Relaxed structures: Sr2RuO4

Biaxial strain was applied to Sr2RuO4 in the (001) plane. Positive strain is tensile. The atoms and the rest of the lattice relaxed, so that the only stress is the imposed one.

Sr2RuO4 (I4/mmm), -1.6% biaxial strain in the (001) plane, spin-polarized, relaxed in PBE (Quantum ESPRESSO):
{"group": "I4/mmm", "cell": {"a": 3.819, "c": 13.019}, "sites": [["O", "4c", 0, 0.5, 0], ["O", "4e", 0, 0, 0.1623], ["Ru", "2a", 0, 0, 0], ["Sr", "4e", 0, 0, 0.3515]]}

Sr2RuO4 (I4/mmm), -0.8% biaxial strain in the (001) plane, spin-polarized, relaxed in PBE (Quantum ESPRESSO):
{"group": "I4/mmm", "cell": {"a": 3.85, "c": 12.956}, "sites": [["O", "4c", 0, 0.5, 0], ["O", "4e", 0, 0, 0.1625], ["Ru", "2a", 0, 0, 0], ["Sr", "4e", 0, 0, 0.3519]]}

Sr2RuO4 (I4/mmm), +0.8% biaxial strain in the (001) plane, spin-polarized, relaxed in PBE (Quantum ESPRESSO):
{"group": "I4/mmm", "cell": {"a": 3.912, "c": 12.815}, "sites": [["O", "4c", 0, 0.5, 0], ["O", "4e", 0, 0, 0.1626], ["Ru", "2a", 0, 0, 0], ["Sr", "4e", 0, 0, 0.3529]]}

Sr2RuO4 (I4/mmm), +1.6% biaxial strain in the (001) plane, spin-polarized, relaxed in PBE (Quantum ESPRESSO):
{"group": "I4/mmm", "cell": {"a": 3.943, "c": 12.735}, "sites": [["O", "4c", 0, 0.5, 0], ["O", "4e", 0, 0, 0.1626], ["Ru", "2a", 0, 0, 0], ["Sr", "4e", 0, 0, 0.3537]]}

Sr2RuO4 (I4/mmm), +1.6% biaxial strain in the (001) plane, other dimensions held, spin-polarized, relaxed in PBE (Quantum ESPRESSO):
{"group": "I4/mmm", "cell": {"a": 3.943, "c": 12.889}, "sites": [["O", "4c", 0, 0.5, 0], ["O", "4e", 0, 0, 0.1619], ["Ru", "2a", 0, 0, 0], ["Sr", "4e", 0, 0, 0.3534]]}
